Relaxed structures: Mg2SeI2

In a sheet of Mg2SeI2, one Se atom in 9 was replaced by P, Cl or Te. All runs used one cell of 45 atoms, in which the atoms and the in-plane lattice relaxed.

A sheet of Mg2SeI2, relaxed in r2SCAN:
45
Lattice="12.1217 0 0 -6.0608 10.4977 0 0 0 19.6011" pbc="T T F"
I 0 2.333 6.541
I 4.041 2.333 6.541
I 8.081 2.333 6.541
I -2.02 5.832 6.541
I 2.02 5.832 6.541
I 6.061 5.832 6.541
I -4.041 9.331 6.541
I 0 9.331 6.541
I 4.041 9.331 6.541
Mg 2.02 1.166 8.252
Mg 6.061 1.166 8.252
Mg 10.101 1.166 8.252
Mg 0 4.666 8.252
Mg 4.041 4.666 8.252
Mg 8.081 4.666 8.252
Mg -2.02 8.165 8.252
Mg 2.02 8.165 8.252
Mg 6.061 8.165 8.252
Se 0 0 9.801
Se 4.041 0 9.801
Se 8.081 0 9.801
Se -2.02 3.499 9.801
Se 2.02 3.499 9.801
Se 6.061 3.499 9.801
Se -4.041 6.998 9.801
Se 0 6.998 9.801
Se 4.041 6.998 9.801
Mg 0 2.333 11.349
Mg 4.041 2.333 11.349
Mg 8.081 2.333 11.349
Mg -2.02 5.832 11.349
Mg 2.02 5.832 11.349
Mg 6.061 5.832 11.349
Mg -4.041 9.331 11.349
Mg 0 9.331 11.349
Mg 4.041 9.331 11.349
I 2.02 1.166 13.06
I 6.061 1.166 13.06
I 10.101 1.166 13.06
I 0 4.666 13.06
I 4.041 4.666 13.06
I 8.081 4.666 13.06
I -2.02 8.165 13.06
I 2.02 8.165 13.06
I 6.061 8.165 13.06

A sheet of Mg2SeI2, relaxed in PBEsol:
45
Lattice="12.0039 0 0 -6.002 10.3957 0 0 0 19.6011" pbc="T T F"
I 0 2.31 6.547
I 4.001 2.31 6.547
I 8.003 2.31 6.547
I -2.001 5.775 6.547
I 2.001 5.775 6.547
I 6.002 5.775 6.547
I -4.001 9.241 6.547
I 0 9.241 6.547
I 4.001 9.241 6.547
Mg 2.001 1.155 8.261
Mg 6.002 1.155 8.261
Mg 10.003 1.155 8.261
Mg 0 4.62 8.261
Mg 4.001 4.62 8.261
Mg 8.003 4.62 8.261
Mg -2.001 8.086 8.261
Mg 2.001 8.086 8.261
Mg 6.002 8.086 8.261
Se 0 0 9.801
Se 4.001 0 9.801
Se 8.003 0 9.801
Se -2.001 3.465 9.801
Se 2.001 3.465 9.801
Se 6.002 3.465 9.801
Se -4.001 6.93 9.801
Se 0 6.93 9.801
Se 4.001 6.93 9.801
Mg 0 2.31 11.34
Mg 4.001 2.31 11.34
Mg 8.003 2.31 11.34
Mg -2.001 5.775 11.34
Mg 2.001 5.775 11.34
Mg 6.002 5.775 11.34
Mg -4.001 9.241 11.34
Mg 0 9.241 11.34
Mg 4.001 9.241 11.34
I 2.001 1.155 13.054
I 6.002 1.155 13.054
I 10.003 1.155 13.054
I 0 4.62 13.054
I 4.001 4.62 13.054
I 8.003 4.62 13.054
I -2.001 8.086 13.054
I 2.001 8.086 13.054
I 6.002 8.086 13.054

A sheet of Mg2SeI2, relaxed in r2SCAN+D3(BJ)-ATM:
45
Lattice="12.056 0 0 -6.028 10.4408 0 0 0 19.6011" pbc="T T F"
I 0 2.32 6.546
I 4.019 2.32 6.546
I 8.037 2.32 6.546
I -2.009 5.8 6.546
I 2.009 5.8 6.546
I 6.028 5.8 6.546
I -4.019 9.281 6.546
I 0 9.281 6.546
I 4.019 9.281 6.546
Mg 2.009 1.16 8.259
Mg 6.028 1.16 8.259
Mg 10.047 1.16 8.259
Mg 0 4.64 8.259
Mg 4.019 4.64 8.259
Mg 8.037 4.64 8.259
Mg -2.009 8.121 8.259
Mg 2.009 8.121 8.259
Mg 6.028 8.121 8.259
Se 0 0 9.801
Se 4.019 0 9.801
Se 8.037 0 9.801
Se -2.009 3.48 9.801
Se 2.009 3.48 9.801
Se 6.028 3.48 9.801
Se -4.019 6.961 9.801
Se 0 6.961 9.801
Se 4.019 6.961 9.801
Mg 0 2.32 11.342
Mg 4.019 2.32 11.342
Mg 8.037 2.32 11.342
Mg -2.009 5.8 11.342
Mg 2.009 5.8 11.342
Mg 6.028 5.8 11.342
Mg -4.019 9.281 11.342
Mg 0 9.281 11.342
Mg 4.019 9.281 11.342
I 2.009 1.16 13.055
I 6.028 1.16 13.055
I 10.047 1.16 13.055
I 0 4.64 13.055
I 4.019 4.64 13.055
I 8.037 4.64 13.055
I -2.009 8.121 13.055
I 2.009 8.121 13.055
I 6.028 8.121 13.055

P substituting for Se in a sheet of Mg2SeI2, 1 in 9, relaxed in r2SCAN:
45
Lattice="12.0614 0 0 -6.0307 10.4455 0 0 0 19.6011" pbc="T T F"
I 0 2.339 6.489
I -2.008 5.804 6.524
I 2.008 5.804 6.524
I -4.005 9.276 6.489
I 0 9.282 6.524
I 4.005 9.276 6.489
I 3.998 2.308 6.552
I 8.063 2.308 6.552
I 6.031 5.829 6.552
Mg 6.031 1.17 8.242
Mg 4.028 4.638 8.242
Mg 8.033 4.638 8.242
Mg 1.911 1.104 8.293
Mg 10.15 1.104 8.293
Mg 0 4.635 8.259
Mg -2.017 8.128 8.259
Mg 2.017 8.128 8.259
Mg 6.031 8.238 8.293
P 0 0 9.801
Se 4.03 0 9.801
Se 8.031 0 9.801
Se -2.015 3.49 9.801
Se 2.015 3.49 9.801
Se 6.031 3.482 9.811
Se -4.015 6.955 9.801
Se 0 6.964 9.79
Se 4.015 6.955 9.801
Mg 0 2.207 11.308
Mg 4.014 2.317 11.342
Mg 8.048 2.317 11.342
Mg 6.031 5.811 11.342
Mg -4.119 9.342 11.308
Mg 4.119 9.342 11.308
Mg -2.002 5.808 11.359
Mg 2.002 5.808 11.359
Mg 0 9.276 11.359
I 0 4.616 13.049
I -2.033 8.137 13.049
I 2.033 8.137 13.049
I 2.026 1.17 13.112
I 6.031 1.163 13.077
I 10.036 1.17 13.112
I 4.023 4.641 13.077
I 8.039 4.641 13.077
I 6.031 8.106 13.112

P substituting for Se in a sheet of Mg2SeI2, 1 in 9, relaxed in PBEsol:
45
Lattice="11.9313 0 0 -5.9656 10.3328 0 0 0 19.6011" pbc="T T F"
I 0 2.315 6.489
I -1.987 5.742 6.527
I 1.987 5.742 6.527
I -3.961 9.175 6.489
I 0 9.182 6.527
I 3.961 9.175 6.489
I 3.95 2.281 6.56
I 7.981 2.281 6.56
I 5.966 5.771 6.56
Mg 1.888 1.09 8.303
Mg 10.043 1.09 8.303
Mg 5.966 1.156 8.254
Mg 0 4.582 8.264
Mg 3.984 4.588 8.254
Mg 7.947 4.588 8.254
Mg -1.998 8.042 8.264
Mg 1.998 8.042 8.264
Mg 5.966 8.153 8.303
P 0 0 9.801
Se 3.987 0 9.801
Se 7.944 0 9.801
Se 5.966 3.444 9.815
Se -1.994 3.453 9.801
Se 1.994 3.453 9.801
Se -3.972 6.88 9.801
Se 0 6.889 9.786
Se 3.972 6.88 9.801
Mg 0 2.18 11.299
Mg 3.968 2.291 11.337
Mg 7.963 2.291 11.337
Mg -1.982 5.744 11.347
Mg 1.982 5.744 11.347
Mg 5.966 5.751 11.337
Mg -4.078 9.243 11.299
Mg 0 9.177 11.347
Mg 4.078 9.243 11.299
I 0 4.561 13.041
I -2.015 8.052 13.041
I 2.015 8.052 13.041
I 2.005 1.158 13.112
I 5.966 1.15 13.074
I 9.926 1.158 13.112
I 3.979 4.591 13.074
I 7.952 4.591 13.074
I 5.966 8.018 13.112

P substituting for Se in a sheet of Mg2SeI2, 1 in 9, relaxed in r2SCAN+D3(BJ)-ATM:
45
Lattice="11.9944 0 0 -5.9972 10.3875 0 0 0 19.6011" pbc="T T F"
I 0 2.326 6.494
I -1.997 5.772 6.531
I 1.997 5.772 6.531
I -3.983 9.225 6.494
I 0 9.231 6.531
I 3.983 9.225 6.494
I 3.976 2.295 6.557
I 8.019 2.295 6.557
I 5.997 5.796 6.557
Mg 1.904 1.099 8.297
Mg 10.091 1.099 8.297
Mg 5.997 1.163 8.25
Mg 0 4.608 8.265
Mg 4.006 4.612 8.25
Mg 7.988 4.612 8.25
Mg -2.006 8.083 8.265
Mg 2.006 8.083 8.265
Mg 5.997 8.189 8.297
P 0 0 9.801
Se 4.007 0 9.801
Se 7.988 0 9.801
Se -2.003 3.47 9.801
Se 2.003 3.47 9.801
Se 5.997 3.462 9.811
Se -3.994 6.918 9.801
Se 0 6.925 9.79
Se 3.994 6.918 9.801
Mg 0 2.198 11.304
Mg 3.991 2.304 11.336
Mg 8.004 2.304 11.336
Mg 5.997 5.779 11.336
Mg -4.094 9.288 11.304
Mg 4.094 9.288 11.304
Mg -1.991 5.775 11.351
Mg 1.991 5.775 11.351
Mg 0 9.224 11.351
I 0 4.591 13.044
I -2.021 8.092 13.044
I 2.021 8.092 13.044
I 2.014 1.163 13.107
I 5.997 1.157 13.071
I 9.98 1.163 13.107
I 4 4.615 13.071
I 7.994 4.615 13.071
I 5.997 8.062 13.107

Cl substituting for Se in a sheet of Mg2SeI2, 1 in 9, spin-polarized, relaxed in r2SCAN:
45
Lattice="12.174 0 0 -6.087 10.543 0 0 0 19.6011" pbc="T T F"
I 4.083 2.357 6.493
I 8.091 2.357 6.493
I 6.087 5.828 6.493
I 0 2.307 6.613
I -2.03 5.857 6.55
I 2.03 5.857 6.55
I -4.089 9.389 6.613
I 0 9.372 6.55
I 4.089 9.389 6.613
Mg 2.147 1.239 8.214
Mg 10.027 1.239 8.214
Mg 6.087 8.064 8.214
Mg 6.087 1.172 8.25
Mg 0 4.702 8.269
Mg 4.058 4.685 8.25
Mg 8.115 4.685 8.25
Mg -2.015 8.192 8.269
Mg 2.015 8.192 8.269
Cl 0 0 9.801
Se 4.036 0 9.801
Se 8.138 0 9.801
Se -2.018 3.495 9.801
Se 2.018 3.495 9.801
Se 6.087 3.514 9.774
Se -4.069 7.048 9.801
Se 0 7.029 9.827
Se 4.069 7.048 9.801
Mg 4.072 2.351 11.333
Mg 8.102 2.351 11.333
Mg 6.087 5.841 11.333
Mg 0 2.479 11.387
Mg -2.029 5.857 11.351
Mg 2.028 5.857 11.351
Mg -3.94 9.303 11.387
Mg 3.94 9.303 11.387
Mg 0 9.371 11.351
I 1.998 1.154 12.988
I 10.176 1.154 12.988
I 6.087 8.236 12.988
I 6.087 1.171 13.051
I 0 4.715 13.108
I 4.057 4.686 13.051
I 8.117 4.686 13.051
I -2.004 8.186 13.108
I 2.004 8.186 13.108

Cl substituting for Se in a sheet of Mg2SeI2, 1 in 9, spin-polarized, relaxed in PBEsol:
45
Lattice="12.0529 0 0 -6.0265 10.4381 0 0 0 19.6011" pbc="T T F"
I 4.042 2.334 6.501
I 8.011 2.334 6.501
I 6.026 5.771 6.501
I 0 2.285 6.62
I -2.009 5.799 6.553
I 2.009 5.799 6.553
I -4.047 9.295 6.62
I 0 9.279 6.553
I 4.047 9.295 6.62
Mg 2.117 1.222 8.232
Mg 9.936 1.222 8.232
Mg 6.026 7.994 8.232
Mg 6.026 1.16 8.256
Mg 4.018 4.639 8.256
Mg 8.035 4.639 8.256
Mg 0 4.658 8.276
Mg -1.992 8.109 8.276
Mg 1.992 8.109 8.276
Cl 0 0 9.801
Se 4 0 9.801
Se 8.053 0 9.801
Se -2 3.464 9.801
Se 2 3.464 9.801
Se 6.026 3.479 9.774
Se -4.027 6.974 9.801
Se 0 6.959 9.827
Se 4.027 6.974 9.801
Mg 4.034 2.329 11.325
Mg 8.019 2.329 11.325
Mg -2.008 5.799 11.346
Mg 2.008 5.799 11.346
Mg 6.026 5.78 11.325
Mg 0 9.278 11.346
Mg 0 2.444 11.37
Mg -3.91 9.216 11.37
Mg 3.91 9.216 11.37
I 1.979 1.143 12.981
I 10.074 1.143 12.981
I 6.026 1.16 13.048
I 4.018 4.639 13.048
I 8.035 4.639 13.048
I 6.026 8.153 12.981
I 0 4.667 13.1
I -1.985 8.105 13.1
I 1.985 8.105 13.1

Cl substituting for Se in a sheet of Mg2SeI2, 1 in 9, spin-polarized, relaxed in r2SCAN+D3(BJ)-ATM:
45
Lattice="12.107 0 0 -6.0535 10.485 0 0 0 19.6011" pbc="T T F"
I 4.06 2.344 6.499
I 8.047 2.344 6.499
I 6.053 5.797 6.499
I 0 2.296 6.619
I -2.018 5.825 6.554
I 2.018 5.825 6.554
I -4.065 9.337 6.619
I 0 9.32 6.554
I 4.065 9.337 6.619
Mg 2.132 1.231 8.224
Mg 9.975 1.231 8.224
Mg 6.053 8.023 8.224
Mg 6.053 1.165 8.256
Mg 0 4.677 8.275
Mg 4.036 4.66 8.256
Mg 8.071 4.66 8.256
Mg -2.003 8.146 8.275
Mg 2.003 8.146 8.275
Cl 0 0 9.801
Se 4.015 0 9.801
Se 8.092 0 9.801
Se -2.008 3.477 9.801
Se 2.008 3.477 9.801
Se 6.053 3.495 9.775
Se -4.046 7.008 9.801
Se 0 6.99 9.826
Se 4.046 7.008 9.801
Mg 4.051 2.339 11.326
Mg 8.056 2.339 11.326
Mg -2.018 5.825 11.345
Mg 2.018 5.825 11.345
Mg 6.053 5.808 11.326
Mg 0 9.32 11.345
Mg 0 2.462 11.378
Mg -3.921 9.254 11.378
Mg 3.921 9.254 11.378
I 1.988 1.148 12.982
I 10.119 1.148 12.982
I 6.053 1.165 13.047
I 4.035 4.66 13.047
I 8.072 4.66 13.047
I 6.053 8.189 12.982
I 0 4.688 13.102
I -1.994 8.141 13.102
I 1.994 8.141 13.102

Te substituting for Se in a sheet of Mg2SeI2, 1 in 9, relaxed in r2SCAN:
45
Lattice="12.1756 0 0 -6.0878 10.5443 0 0 0 19.6011" pbc="T T F"
I 0 2.365 6.502
I 4.087 2.36 6.523
I 8.088 2.36 6.523
I 6.088 5.825 6.523
I -4.039 9.362 6.502
I 4.039 9.362 6.502
I -2.031 5.857 6.553
I 2.031 5.857 6.553
I 0 9.374 6.553
Mg 2.094 1.209 8.169
Mg 10.082 1.209 8.169
Mg 6.088 8.126 8.169
Mg 6.088 1.161 8.279
Mg 0 4.678 8.25
Mg 4.049 4.692 8.279
Mg 8.126 4.692 8.279
Mg -2.037 8.205 8.25
Mg 2.037 8.205 8.25
Te 0 0 9.801
Se 4.069 0 9.801
Se 8.107 0 9.801
Se -2.035 3.524 9.801
Se 2.035 3.524 9.801
Se 6.088 3.515 9.799
Se -4.053 7.02 9.801
Se 0 7.03 9.802
Se 4.053 7.02 9.801
Mg -2.038 5.853 11.322
Mg 2.038 5.853 11.322
Mg 0 9.383 11.322
Mg 4.051 2.339 11.351
Mg 8.125 2.339 11.351
Mg 0 2.418 11.432
Mg 6.088 5.867 11.351
Mg -3.994 9.335 11.432
Mg 3.994 9.335 11.432
I 6.088 1.17 13.048
I 4.057 4.687 13.048
I 8.118 4.687 13.048
I 2.048 1.183 13.099
I 10.127 1.183 13.099
I 0 4.719 13.078
I -2.001 8.185 13.078
I 2.001 8.185 13.078
I 6.088 8.179 13.099

Te substituting for Se in a sheet of Mg2SeI2, 1 in 9, relaxed in PBEsol:
45
Lattice="12.0556 0 0 -6.0278 10.4405 0 0 0 19.6011" pbc="T T F"
I 0 2.341 6.509
I 4.052 2.339 6.528
I 8.004 2.339 6.528
I 6.028 5.762 6.528
I -4 9.27 6.509
I 4 9.27 6.509
I -2.011 5.799 6.562
I 2.011 5.799 6.562
I 0 9.283 6.562
Mg 2.075 1.198 8.177
Mg 9.981 1.198 8.177
Mg 6.028 8.045 8.177
Mg 6.028 1.151 8.287
Mg 0 4.629 8.26
Mg 4.011 4.645 8.287
Mg 8.045 4.645 8.287
Mg -2.019 8.126 8.26
Mg 2.019 8.126 8.26
Te 0 0 9.801
Se 4.024 0 9.801
Se 8.032 0 9.801
Se -2.012 3.484 9.801
Se 2.012 3.484 9.801
Se 6.028 3.48 9.8
Se -4.016 6.956 9.801
Se 0 6.96 9.801
Se 4.016 6.956 9.801
Mg 4.009 2.315 11.341
Mg 8.047 2.315 11.341
Mg -2.017 5.796 11.314
Mg 2.017 5.796 11.314
Mg 6.028 5.811 11.341
Mg 0 9.289 11.314
Mg 0 2.396 11.424
Mg -3.953 9.243 11.424
Mg 3.953 9.243 11.424
I 6.028 1.158 13.039
I 4.017 4.641 13.039
I 8.039 4.641 13.039
I 2.027 1.17 13.092
I 10.028 1.17 13.092
I 0 4.678 13.074
I -1.976 8.101 13.074
I 1.976 8.101 13.074
I 6.028 8.1 13.092

Te substituting for Se in a sheet of Mg2SeI2, 1 in 9, relaxed in r2SCAN+D3(BJ)-ATM:
45
Lattice="12.1089 0 0 -6.0545 10.4866 0 0 0 19.6011" pbc="T T F"
I 4.065 2.347 6.528
I 8.044 2.347 6.528
I 0 2.352 6.507
I 6.054 5.793 6.528
I -4.018 9.311 6.507
I 4.018 9.311 6.507
I -2.019 5.825 6.559
I 2.019 5.825 6.559
I 0 9.323 6.559
Mg 2.083 1.203 8.177
Mg 10.026 1.203 8.177
Mg 6.054 8.081 8.177
Mg 6.054 1.156 8.284
Mg 0 4.651 8.258
Mg 4.028 4.666 8.284
Mg 8.081 4.666 8.284
Mg -2.026 8.161 8.258
Mg 2.026 8.161 8.258
Te 0 0 9.801
Se 4.046 0 9.801
Se 8.063 0 9.801
Se -2.023 3.504 9.801
Se 2.023 3.504 9.801
Se 6.054 3.496 9.799
Se -4.032 6.983 9.801
Se 0 6.991 9.802
Se 4.032 6.983 9.801
Mg 4.028 2.326 11.344
Mg 8.081 2.326 11.344
Mg -2.026 5.821 11.317
Mg 2.026 5.821 11.317
Mg 6.054 5.835 11.344
Mg 0 9.331 11.317
Mg 0 2.405 11.425
Mg -3.972 9.284 11.425
Mg 3.972 9.284 11.425
I 6.054 1.164 13.042
I 4.035 4.661 13.042
I 8.074 4.661 13.042
I 2.037 1.176 13.094
I 10.072 1.176 13.094
I 0 4.694 13.073
I -1.989 8.14 13.073
I 1.989 8.14 13.073
I 6.054 8.135 13.094
